Relaxed structures: TiGe2

Films of TiGe2 were cut with (001) or (010) faces. Each has the bulk's composition, and bare surfaces. The in-plane lattice was held at the bulk's, and all atoms relaxed.

TiGe2 (Fddd), relaxed in optB88-vdW (CP2K):
{"group": "Fddd", "origin": 2, "cell": {"a": 5.166, "b": 8.797, "c": 8.827}, "sites": [["Ge", "16f", 0.125, 0.2974, 0.125], ["Ti", "8b", 0.125, 0.125, 0.625]]}

The (001) surface of TiGe2 (Fddd), 10.9 Å film, relaxed in LDA (VASP):
15
Lattice="4.9193 0.0014 0 -2.3981 4.2952 0 0 0 21.727" pbc="T T F"
Ge 2.523 1.489 6.408
Ge -0.001 2.807 6.408
Ti 0 0 6.57
Ge 1.258 0.745 8.651
Ti -1.199 2.148 8.714
Ge 1.264 3.551 8.651
Ge 3.701 0.716 10.864
Ti 1.261 2.148 10.864
Ge -1.179 3.58 10.864
Ti 2.46 0.001 13.013
Ge 0.037 1.462 13.076
Ge 2.484 2.835 13.076
Ti 0 0 15.157
Ge 2.451 1.368 15.319
Ge 0.07 2.929 15.319

The (001) surface of TiGe2 (Fddd), 10.9 Å film, relaxed in optB88-vdW (CP2K):
15
Lattice="5.1007 0.0022 0 -2.4858 4.454 0 0 0 21.727" pbc="T T F"
Ge 2.683 1.579 6.262
Ge -0.068 2.877 6.262
Ti 0 0 6.523
Ge 1.311 0.793 8.587
Ge 1.304 3.664 8.587
Ti -1.243 2.227 8.705
Ge 3.83 0.748 10.864
Ti 1.307 2.228 10.864
Ge -1.215 3.709 10.864
Ti 2.55 0.001 13.022
Ge 0.053 1.531 13.14
Ge 2.562 2.925 13.14
Ti 0 0 15.205
Ge 2.545 1.344 15.465
Ge 0.07 3.112 15.465

The (010) surface of TiGe2 (Fddd), 10.7 Å film, relaxed in LDA (VASP):
15
Lattice="4.9983 -0.0061 0 -2.4774 4.3221 0 0 0 22.9029" pbc="T T F"
Ge 0 0 6.617
Ti 2.499 -0.003 7.334
Ge -1.239 2.161 7.734
Ge 1.26 2.158 8.481
Ti 0 0 9.369
Ge 2.499 -0.003 10.024
Ge -1.239 2.161 10.736
Ti 1.26 2.158 11.451
Ge 0 0 12.167
Ge 2.499 -0.003 12.879
Ti -1.239 2.161 13.534
Ge 1.26 2.158 14.422
Ge 0 0 15.169
Ti 2.499 -0.003 15.569
Ge -1.239 2.161 16.286

The (010) surface of TiGe2 (Fddd), 10.7 Å film, relaxed in optB88-vdW (CP2K):
15
Lattice="5.1136 -0.0466 0 -2.5694 4.4826 0 0 0 22.9029" pbc="T T F"
Ge 0 0 6.429
Ti 2.557 -0.023 7.223
Ge -1.285 2.241 7.546
Ge 1.272 2.218 8.399
Ti 0 0 9.285
Ge 2.557 -0.023 9.964
Ge -1.285 2.241 10.73
Ti 1.272 2.218 11.451
Ge 0 0 12.173
Ge 2.557 -0.023 12.939
Ti -1.285 2.241 13.618
Ge 1.272 2.218 14.504
Ge 0 0 15.357
Ti 2.557 -0.023 15.679
Ge -1.285 2.241 16.473
